MnCdNi2 (I4/mmm)

This crystal was derived from MnGaAl2 (I4/mmm) by replacing Ga by Cd, then replacing Al by Ni.

PBEsol: plane-wave DFT (VASP), gave the structure
r2SCAN: meta-GGA DFT (our DFT code), relaxed for itself

Computing times, on virtual CPUs of a shared AMD EPYC server
Method | k-points | One run
PBEsol (VASP) | 10×10×5 | not given
r2SCAN (our DFT code) | 10×10×5 | 95 s on 2 CPUs
HSE06 (our DFT code) | 8×8×4 | 66 s on 8 CPUs
HSE12s (our DFT code) | 8×8×4 | 80 s on 8 CPUs
PBEsol+DMFT (w2dynamics) | 16×16×16 | not given
One run is the wall time to compute the 8-atom cell from scratch, at fixed geometry with those k-points, plus any analysis of its bands, orbitals and charges, which differs between methods. DMFT's k-points and times are for primitive cells, which can have fewer atoms, and one run covers its bands and all the iterations of its loop.

The formation energy's elemental references include antiferromagnetic fcc Mn. The anisotropy is the energy with the spins across an axis, as a mean over such directions, less that with them along it. Here that axis is the magnetic structure's main axis of symmetry. It is the spin-orbit part alone, with no dipolar or shape energy, for a perfectly ordered crystal at 0 K, from the magnetic force theorem on a finer k-mesh than the one listed (in the first method, 17×17×10). In tests on 17 metals, PBEsol gave the measured sign for 16, but came within a factor of two for only 10. Bulk MnCdNi2 was computed with one antiparallel order, which can lower its symmetry. At its relaxed geometry under PBEsol, the parallel order ends about 35 meV per magnetic atom higher, and no other order was tried.

Method | Formation energy (eV/atom) | Volume per atom (Å³) | Magnetocrystalline anisotropy (positive for an easy axis), in meV/atom | Magnetocrystalline anisotropy per volume (positive for an easy axis), in MJ/m³
PBEsol | 0.064 | 13.04 | −0.010 | −0.12
r2SCAN | −0.040 | 13.44 | 0.039 | 0.47

It has no band gap in PBEsol, and the states at the Fermi level are mainly Ni d and Mn d. It has none in HSE06 or HSE12s either. The machine-learned potential SevenNet-0 has no result, as it relaxes the crystal to another structure. Dynamical mean-field theory (PBEsol+DMFT in w2dynamics; U = 6 eV and J = 0.76 eV on Mn d; U = 8.5 eV and J = 0.93 eV on Ni d) describes the paramagnet at 600 K. Such results depend on U and J. The paramagnet is a bad metal, in which d electrons of Mn scatter too strongly to form quasiparticles, so it has no mass enhancement. It has unscreened d moments of up to 3.5 μB.

At 0 K, PBEsol in our DFT code finds no imaginary vibration at the zone centre. In PBEsol it is unstable against its elements.

data_MnCdNi2
_symmetry_space_group_name_H-M 'I4/mmm'
_symmetry_Int_Tables_number 139
_cell_length_a 3.9
_cell_length_b 3.9
_cell_length_c 6.855
_cell_angle_alpha 90
_cell_angle_beta 90
_cell_angle_gamma 90
loop_
_atom_site_label
_atom_site_fract_x
_atom_site_fract_y
_atom_site_fract_z
Ni1 0 0.5 0.25
Mn1 0 0 0
Cd1 0 0 0.5